Relaxed structures: AgCrSSe

A uniaxial stress strained AgCrSSe along [0001]. Positive strain is tensile. Indices refer to the conventional cell of the ordered crystal (R3m). The atoms and the rest of the lattice relaxed, so that the only stress is the imposed one.

AgCrSSe (R3m), spin-polarized, relaxed in PBEsol (GPAW):
{"group": "R3m", "cell": {"a": 3.582, "c": 20.365}, "sites": [["Ag", "3a", 0, 0, 0.8454], ["Cr", "3a", 0, 0, 0.0042], ["S", "3a", 0, 0, 0.7283], ["Se", "3a", 0, 0, 0.2664]]}

AgCrSSe (R3m), +0.5% uniaxial strain along [0001], spin-polarized, relaxed in PBEsol (GPAW):
{"group": "R3m", "cell": {"a": 3.574, "c": 20.467}, "sites": [["Ag", "3a", 0, 0, 0.1549], ["Cr", "3a", 0, 0, 0.9958], ["S", "3a", 0, 0, 0.2716], ["Se", "3a", 0, 0, 0.7336]]}

AgCrSSe (R3m), +1% uniaxial strain along [0001], spin-polarized, relaxed in PBEsol (GPAW):
{"group": "R3m", "cell": {"a": 3.566, "c": 20.569}, "sites": [["Ag", "3a", 0, 0, 0.1551], ["Cr", "3a", 0, 0, 0.9957], ["S", "3a", 0, 0, 0.2715], ["Se", "3a", 0, 0, 0.7335]]}

AgCrSSe (R3m), +1.5% uniaxial strain along [0001], spin-polarized, relaxed in PBEsol (GPAW):
{"group": "R3m", "cell": {"a": 3.558, "c": 20.67}, "sites": [["Ag", "3a", 0, 0, 0.1554], ["Cr", "3a", 0, 0, 0.9956], ["S", "3a", 0, 0, 0.2714], ["Se", "3a", 0, 0, 0.7334]]}

AgCrSSe (R3m), +1.5% uniaxial strain along [0001], other dimensions held, spin-polarized, relaxed in PBEsol (GPAW):
{"group": "R3m", "cell": {"a": 3.582, "c": 20.67}, "sites": [["Ag", "3a", 0, 0, 0.1552], ["Cr", "3a", 0, 0, 0.9957], ["S", "3a", 0, 0, 0.2717], ["Se", "3a", 0, 0, 0.7332]]}
